Crystal record: V6PN2 (P312)

The starting structure is that of V2N (P-31m), with 1/3 of the N replaced by P in one ordered arrangement.

LDA: plane-wave DFT (GPAW), gave the structure
PET-OMAD-S: machine-learned potential, relaxed for itself
r2SCAN: meta-GGA DFT (VASP), at the LDA geometry
PW91: plane-wave DFT (VASP), relaxed for itself

Computing times, on virtual CPUs of a shared server
Method | k-points | One run
LDA (GPAW) | 8×8×8 | 2.5 min on 6 CPUs
PW91 (VASP) | 8×8×8 | not given
r2SCAN (VASP) | 8×8×8 | not given
PET-OMAD-S | n/a | under 1 s on 1 CPU
One run is the wall time to compute the 9-atom cell from scratch, at fixed geometry with those k-points, plus any analysis of its bands, orbitals and charges, which differs between methods.

The density of states is a broadened average over interpolated bands, and can be 20% or more from the value at the Fermi level itself. The formation energy's elemental references include orthorhombic P.

Property | LDA | PET-OMAD-S | r2SCAN | PW91
Formation energy (eV/atom) | −0.861 | −0.813 | n/a | −0.691
Volume per atom (Å³) | 11.27 | 11.50 | n/a | 11.95
Bulk modulus (GPa) | n/a | 222 | n/a | n/a
Density of states at E_F (states/eV per atom) | 0.68 | n/a | 0.59 | 0.72

It has no band gap in LDA, and the states at the Fermi level are mainly V d.

At 0 K, PET-OMAD-S finds no imaginary vibration in a supercell of 72 atoms.

Trigonal, P312 (No. 149), with a = 5.102 Å, c = 4.499 Å
N 1a (0, 0, 0), 1f (2/3, 1/3, 1/2)
P 1d (1/3, 2/3, 1/2)
V 6l (0.3444, 0.0386, 0.238)